Relaxed structures: SrCuF4

In SrCuF4, every F atom was replaced by H, Cl or Br. Each began in the structure of SrCuF4, and the atoms and the lattice relaxed within its symmetry.

SrCuF4 (I4/mcm), spin-polarized, relaxed in r2SCAN (VASP):
{"group": "I4/mcm", "cell": {"a": 5.658, "c": 10.616}, "sites": [["Cu", "4d", 0, 0.5, 0], ["F", "16l", 0.1704, 0.3296, 0.376], ["Sr", "4a", 0, 0, 0.25]]}

SrCuF4 (I4/mcm), spin-polarized, relaxed in PBEsol (VASP):
{"group": "I4/mcm", "cell": {"a": 5.661, "c": 10.541}, "sites": [["Cu", "4d", 0, 0.5, 0], ["F", "16l", 0.17, 0.33, 0.3752], ["Sr", "4a", 0, 0, 0.25]]}

SrCuH4 (I4/mcm), unstable to distortion according to a learned potential, relaxed in PBEsol (VASP):
{"group": "I4/mcm", "cell": {"a": 5.478, "c": 9.33}, "sites": [["Cu", "4d", 0, 0.5, 0], ["H", "16l", 0.1505, 0.3495, 0.3814], ["Sr", "4a", 0, 0, 0.25]]}

SrCuBr4 (I4/mcm), spin-polarized, relaxed in PBEsol (VASP) (doubtful):
{"group": "I4/mcm", "cell": {"a": 7.265, "c": 12.923}, "sites": [["Br", "16l", 0.1698, 0.3302, 0.3707], ["Cu", "4d", 0, 0.5, 0], ["Sr", "4a", 0, 0, 0.25]]}
